Relaxed structures: WIrO4

Films of WIrO4 with (001) faces were cut to different thicknesses. Each has the bulk's composition, and bare surfaces. Indices refer to the conventional cell of the ordered crystal (P21/c). On the tetragonal axes of the simpler crystal in which W and Ir aren't told apart, (001) is of the type {101}. The in-plane lattice was held at the bulk's, and all atoms relaxed.

The (001) surface of WIrO4 (P21/c), 5.2 Å film, relaxed in PBE:
12
Lattice="5.6467 0 0 0 4.8315 0 0 0 17.3238" pbc="T T F"
O 5.125 3.655 6.74
O 2.39 3.71 6.891
Ir 0.909 2.469 7.271
O 5.034 1.25 7.355
W 3.887 4.615 7.673
O 2.316 1.212 8.046
O 3.417 3.627 9.278
W 1.846 2.2 9.65
O 0.699 3.665 9.969
Ir 4.823 0.053 10.053
O 3.343 1.294 10.433
O 0.608 1.24 10.584

The (001) surface of WIrO4 (P21/c), 7.8 Å film, relaxed in PBE:
18
Lattice="5.6467 0 0 0 4.8315 0 0 0 19.9311" pbc="T T F"
O 4.775 3.704 6.54
O 2.146 4.144 6.872
Ir 0.69 2.799 7.313
O 4.96 1.371 7.414
W 3.721 4.821 7.527
O 2.297 1.599 8.232
O 3.545 3.843 9.196
O 0.769 3.441 9.348
Ir 5.134 0 9.966
W 2.31 2.416 9.966
O 3.852 1.391 10.583
O 1.076 0.989 10.735
O 2.324 3.233 11.699
W 0.9 0.011 12.405
O 5.308 3.46 12.517
Ir 3.931 2.032 12.618
O 2.474 0.687 13.059
O 5.493 1.127 13.392

The (001) surface of WIrO4 (P21/c), 10.4 Å film, relaxed in PBE:
24
Lattice="5.6467 0 0 0 4.8315 0 0 0 22.5385" pbc="T T F"
O 5.163 3.424 6.946
O 2.468 3.754 6.861
Ir 1.12 2.368 7.485
W 3.916 4.558 7.624
O 5.361 1.039 8.105
O 2.636 1.292 8.303
O 3.57 3.796 9.292
O 0.767 3.548 9.668
W 2.18 2.392 9.868
Ir 5.145 0.129 10.042
O 3.883 1.648 10.644
O 1.109 1.039 10.823
O 2.399 3.455 11.716
O 5.273 4.064 11.894
Ir 4.01 2.545 12.497
W 1.329 4.808 12.67
O 2.742 1.133 12.871
O 5.585 1.38 13.246
O 0.873 3.708 14.236
O 3.794 3.454 14.433
W 5.239 2.143 14.914
Ir 2.389 4.784 15.054
O 3.993 1.008 15.593
O 1.04 1.339 15.678
